Relaxed structures: Cr3Si

Biaxial strain was applied to Cr3Si in the (001) plane. Positive strain is tensile. The atoms and the rest of the lattice relaxed, so that the only stress is the imposed one.

Cr3Si (Pm-3n), relaxed in AM05 (VASP):
{"group": "Pm-3n", "cell": {"a": 4.451}, "sites": [["Cr", "6c", 0, 0.5, 0.25], ["Si", "2a", 0, 0, 0]]}

Cr3Si (Pm-3n), relaxed in r2SCAN-L (VASP):
{"group": "Pm-3n", "cell": {"a": 4.478}, "sites": [["Cr", "6c", 0, 0.5, 0.25], ["Si", "2a", 0, 0, 0]]}

Cr3Si (Pm-3n), relaxed in SCAN (VASP):
{"group": "Pm-3n", "cell": {"a": 4.457}, "sites": [["Cr", "6c", 0, 0.5, 0.25], ["Si", "2a", 0, 0, 0]]}

Cr3Si (Pm-3n), +1% biaxial strain in the (001) plane, relaxed in r2SCAN (VASP):
{"group": "P4_2/mmc", "cell": {"a": 4.517, "c": 4.447}, "sites": [["Cr", "2e", 0, 0, 0.25], ["Cr", "4k", 0.2502, 0.5, 0.5], ["Si", "2c", 0, 0.5, 0]]}

Cr3Si (Pm-3n), +1% biaxial strain in the (001) plane, relaxed in PBEsol (GPAW):
{"group": "P4_2/mmc", "cell": {"a": 4.516, "c": 4.447}, "sites": [["Cr", "2e", 0, 0, 0.25], ["Cr", "4k", 0.2501, 0.5, 0.5], ["Si", "2c", 0, 0.5, 0]]}

Cr3Si (Pm-3n), +1% biaxial strain in the (001) plane, relaxed in AM05 (VASP):
{"group": "P4_2/mmc", "cell": {"a": 4.496, "c": 4.426}, "sites": [["Cr", "2e", 0, 0, 0.25], ["Cr", "4k", 0.2503, 0.5, 0.5], ["Si", "2c", 0, 0.5, 0]]}

Cr3Si (Pm-3n), +1% biaxial strain in the (001) plane, relaxed in r2SCAN-L (VASP):
{"group": "P4_2/mmc", "cell": {"a": 4.523, "c": 4.453}, "sites": [["Cr", "2e", 0, 0, 0.25], ["Cr", "4k", 0.2502, 0.5, 0.5], ["Si", "2c", 0, 0.5, 0]]}

Cr3Si (Pm-3n), +1% biaxial strain in the (001) plane, relaxed in SCAN (VASP):
{"group": "P4_2/mmc", "cell": {"a": 4.502, "c": 4.431}, "sites": [["Cr", "2e", 0, 0, 0.25], ["Cr", "4k", 0.2501, 0.5, 0.5], ["Si", "2c", 0, 0.5, 0]]}

Cr3Si (Pm-3n), +2% biaxial strain in the (001) plane, relaxed in r2SCAN (VASP):
{"group": "P4_2/mmc", "cell": {"a": 4.562, "c": 4.423}, "sites": [["Cr", "2e", 0, 0, 0.25], ["Cr", "4k", 0.2504, 0.5, 0.5], ["Si", "2c", 0, 0.5, 0]]}

Cr3Si (Pm-3n), +2% biaxial strain in the (001) plane, relaxed in PBEsol (GPAW):
{"group": "P4_2/mmc", "cell": {"a": 4.561, "c": 4.424}, "sites": [["Cr", "2e", 0, 0, 0.25], ["Cr", "4k", 0.2503, 0.5, 0.5], ["Si", "2c", 0, 0.5, 0]]}

Cr3Si (Pm-3n), +2% biaxial strain in the (001) plane, relaxed in AM05 (VASP):
{"group": "P4_2/mmc", "cell": {"a": 4.54, "c": 4.401}, "sites": [["Cr", "2e", 0, 0, 0.25], ["Cr", "4k", 0.2507, 0.5, 0.5], ["Si", "2c", 0, 0.5, 0]]}

Cr3Si (Pm-3n), +2% biaxial strain in the (001) plane, relaxed in r2SCAN-L (VASP):
{"group": "P4_2/mmc", "cell": {"a": 4.567, "c": 4.429}, "sites": [["Cr", "2e", 0, 0, 0.25], ["Cr", "4k", 0.2504, 0.5, 0.5], ["Si", "2c", 0, 0.5, 0]]}

Cr3Si (Pm-3n), +2% biaxial strain in the (001) plane, relaxed in SCAN (VASP):
{"group": "P4_2/mmc", "cell": {"a": 4.546, "c": 4.407}, "sites": [["Cr", "2e", 0, 0, 0.25], ["Cr", "4k", 0.2502, 0.5, 0.5], ["Si", "2c", 0, 0.5, 0]]}

Cr3Si (Pm-3n), +3% biaxial strain in the (001) plane, relaxed in r2SCAN (VASP):
{"group": "P4_2/mmc", "cell": {"a": 4.607, "c": 4.4}, "sites": [["Cr", "2e", 0, 0, 0.25], ["Cr", "4k", 0.2507, 0.5, 0.5], ["Si", "2c", 0, 0.5, 0]]}

Cr3Si (Pm-3n), +3% biaxial strain in the (001) plane, relaxed in PBEsol (GPAW):
{"group": "P4_2/mmc", "cell": {"a": 4.606, "c": 4.402}, "sites": [["Cr", "2e", 0, 0, 0.25], ["Cr", "4k", 0.2506, 0.5, 0.5], ["Si", "2c", 0, 0.5, 0]]}

Cr3Si (Pm-3n), +3% biaxial strain in the (001) plane, relaxed in AM05 (VASP):
{"group": "P4_2/mmc", "cell": {"a": 4.585, "c": 4.378}, "sites": [["Cr", "2e", 0, 0, 0.25], ["Cr", "4k", 0.2511, 0.5, 0.5], ["Si", "2c", 0, 0.5, 0]]}

Cr3Si (Pm-3n), +3% biaxial strain in the (001) plane, relaxed in r2SCAN-L (VASP):
{"group": "P4_2/mmc", "cell": {"a": 4.612, "c": 4.405}, "sites": [["Cr", "2e", 0, 0, 0.25], ["Cr", "4k", 0.2507, 0.5, 0.5], ["Si", "2c", 0, 0.5, 0]]}

Cr3Si (Pm-3n), +3% biaxial strain in the (001) plane, relaxed in SCAN (VASP):
{"group": "P4_2/mmc", "cell": {"a": 4.591, "c": 4.383}, "sites": [["Cr", "2e", 0, 0, 0.25], ["Cr", "4k", 0.2503, 0.5, 0.5], ["Si", "2c", 0, 0.5, 0]]}

Cr3Si (Pm-3n), +3% biaxial strain in the (001) plane, other dimensions held, relaxed in r2SCAN (VASP):
{"group": "P4_2/mmc", "cell": {"a": 4.607, "c": 4.472}, "sites": [["Cr", "2e", 0, 0, 0.25], ["Cr", "4k", 0.2503, 0.5, 0.5], ["Si", "2c", 0, 0.5, 0]]}

Cr3Si (Pm-3n), +3% biaxial strain in the (001) plane, other dimensions held, relaxed in PBEsol (GPAW):
{"group": "P4_2/mmc", "cell": {"a": 4.606, "c": 4.472}, "sites": [["Cr", "2e", 0, 0, 0.25], ["Cr", "4k", 0.2502, 0.5, 0.5], ["Si", "2c", 0, 0.5, 0]]}

Cr3Si (Pm-3n), +3% biaxial strain in the (001) plane, other dimensions held, relaxed in AM05 (VASP):
{"group": "P4_2/mmc", "cell": {"a": 4.585, "c": 4.451}, "sites": [["Cr", "2e", 0, 0, 0.25], ["Cr", "4k", 0.2506, 0.5, 0.5], ["Si", "2c", 0, 0.5, 0]]}

Cr3Si (Pm-3n), +3% biaxial strain in the (001) plane, other dimensions held, relaxed in r2SCAN-L (VASP):
{"group": "P4_2/mmc", "cell": {"a": 4.612, "c": 4.478}, "sites": [["Cr", "2e", 0, 0, 0.25], ["Cr", "4k", 0.2504, 0.5, 0.5], ["Si", "2c", 0, 0.5, 0]]}

Cr3Si (Pm-3n), +3% biaxial strain in the (001) plane, other dimensions held, relaxed in SCAN (VASP):
{"group": "P4_2/mmc", "cell": {"a": 4.591, "c": 4.457}, "sites": [["Cr", "2e", 0, 0, 0.25], ["Cr", "4k", 0.2502, 0.5, 0.5], ["Si", "2c", 0, 0.5, 0]]}
